Mg4Si3GeP2As6 (P1)

Mg4Si3GeP2As6 was built from Mg2Si2PAs3 (C2) by replacing 25% of the Si by Ge in an ordered pattern.

How was it computed?
We optimised the atoms and lattice with plane-wave HSE06 in VASP. For comparison we relaxed it with r2SCAN (VASP) and the machine-learned potential PET-OMAD-S.

Computing times, on virtual CPUs of a shared AMD EPYC server
Method | k-points | One run
HSE06 (VASP) | 3×3×2 | 6.8 min on 16 CPUs
r2SCAN (VASP) | 4×4×3 | 3.5 min on 4 CPUs
MGGAC (VASP) | 4×4×3 | 11 min on 1 CPU
B1WC (VASP) | 2×2×2 | 2.3 min on 8 CPUs
PET-OMAD-S | n/a | under 1 s on 1 CPU
One run is the wall time to compute the 16-atom cell from scratch, at fixed geometry with those k-points, plus any analysis of its bands, orbitals and charges, which differs between methods. Semilocal runs correct the energies, forces and stresses of HSE06 (VASP) for a coarse k-mesh, and a single run's time leaves them out.

The formation energy's elemental references include orthorhombic P. The HSE06 k-mesh is coarse, which can put its gap about 0.05 eV off.

What does the calculation predict?
Property | HSE06 | r2SCAN | PET-OMAD-S
Band gap (eV) | 1.88 | 1.54 | n/a
Formation energy (eV/atom) | −0.413 | −0.428 | −0.299
Volume per atom (Å³) | 22.95 | 22.99 | 22.95
Bulk modulus (GPa) | n/a | n/a | 62

In HSE06 the gap is direct in this ordered cell; the valence edge is mainly As p.

What is known of its stability?
At 0 K, PET-OMAD-S finds no imaginary vibration in a supercell of 64 atoms.

Where are the atoms?
The crystal is triclinic (P1). Its primitive cell in POSCAR format:
Mg4Si3GeP2As6
1.0
6.0492 -2.9432 0.014
3.2615 2.9459 5.1573
-2.7922 -5.893 5.1453
Mg Ge Si P As
4 1 3 2 6
Direct
0.7509 0.4932 0.3722
0.2486 0.9913 0.8722
0.2496 0.5078 0.6266
0.7519 0.0054 0.1314
0.7528 0.4952 0.8842
0.251 0.9934 0.3845
0.2629 0.4912 0.1311
0.7606 0.9937 0.6268
0.6063 0.3885 0.114
0.1063 0.893 0.6072
0.6453 0.3494 0.643
0.1499 0.8493 0.1495
0.6463 0.8627 0.8623
0.1467 0.3508 0.3622
0.1228 0.386 0.8976
0.6109 0.8862 0.3983